Orthorhombic GaSBr from first principles

This crystal was modelled from BSF (Amm2) by replacing B by Ga, then replacing F by Br.

Method
VASP relaxed the cell in HSE06+D3, with PBE PAW potentials (S, Ga_d, Br), a 520 eV cutoff, Gaussian smearing of 0.02 eV, 25% exact exchange screened at 0.2 1/Å, and energies, forces and stresses corrected to twice the k-points along each axis by r2SCAN's change. That geometry also served for RPA@r2SCAN (VASP). A copy was also relaxed with r2SCAN+D3(BJ) (VASP).

Computing times, on virtual CPUs of a shared AMD EPYC server
Method | k-points | One run
HSE06+D3 (VASP) | 4×3×3 | 5.5 min on 1 CPU
r2SCAN+D3(BJ) (VASP) | 7×6×6 | 2.3 min on 1 CPU
TPSS (VASP) | 7×6×6 | 4.2 min on 1 CPU
SCAN+rVV10 (VASP) | 7×6×6 | 4.4 min on 1 CPU
HSEsol (VASP) | 4×4×4 | 2.2 min on 6 CPUs
RPA@r2SCAN (VASP) | n/a | 29 min on 16 CPUs
HSE06+BSE (VASP) | 9×8×8 | 25 min on 16 CPUs
One run is the wall time to compute the 3-atom cell from scratch, at fixed geometry with those k-points, plus any analysis of its bands, orbitals and charges, which differs between methods. Semilocal runs correct the energies, forces and stresses of HSE06+D3 (VASP) for a coarse k-mesh, and a single run's time leaves them out. The time of a method with +BSE in its name includes its semilocal bands and screening, but not the run whose gap it borrows. The RPA's time for a cell covers about twenty starts of its program, on the primitive cell and several k-meshes, which count as one run.

The cell's proportions changed by 22% as it relaxed. A machine-learned potential finds that this structure, once disturbed, distorts and gains at least 86 meV per atom. The formation energy's elemental references include the Br2 molecule and the S8 molecule. The RPA's numerical error is about 5 meV per atom in a crystal with a clear gap and 15 in one without, or at times three times that, so it doesn't resolve smaller differences. HSE06+D3 (VASP): In tests on layered crystals, this functional mostly had a layer's own lattice within 1%, but put the layers 2 to 3% too far apart. The HSE06+D3 k-mesh is coarse, which can put its gap about 0.05 eV off.

Structure
The crystal is orthorhombic (Amm2). Its primitive cell in POSCAR format:
GaSBr
1.0
3.6159 0 0
0 3.7002 3.423
0 -3.7002 3.423
Ga Br S
1 1 1
Direct
0 0.0346 0.0346
0 0.7035 0.7035
0.5 0.2157 0.2157

Properties
Property | Method and value
Band gap (eV) | HSE06+D3 gives 3.45, r2SCAN+D3(BJ) gives 2.61
Formation energy (eV/atom) | r2SCAN+D3(BJ) gives −0.807, RPA@r2SCAN gives −0.806
Volume per atom (Å³) | HSE06+D3 gives 30.53, r2SCAN+D3(BJ) gives 28.30
Harmonic-mean electron mass (m_e) | r2SCAN+D3(BJ) gives 0.294

In HSE06+D3 the gap is direct; the valence edge is mainly Br p; the conduction edge is mainly Ga s and S p. Excitons were added by the Bethe-Salpeter equation (HSE06+BSE, in VASP), on r2SCAN bands moved rigidly to the gap of HSE06+D3. In tests, such excitons' binding energies lay 10 to 90% above those of published calculations. The ions are held still. In a polar crystal their screening weakens the real binding, at times severalfold if it is well under 1 eV. The equation's k-mesh and limited bands can put its refractive index 5% off, or 10% near the absorption edge. HSE06's gap is often 1 to 3 eV too narrow in a wide-gap crystal, and about 1 eV in a thin film, which puts the excitons too low by as much, and an index up to 15% too high. In HSE06+BSE, the lowest direct exciton's binding energy is 0.53 eV, the lowest bright exciton's energy is 2.93 eV and the mean refractive index at 589 nm is 2.22. The binding energy counts from the smallest direct gap, and that exciton is bright.

Stability
At 0 K, the machine-learned potential SevenNet-0+D3(BJ) finds it unstable against strain.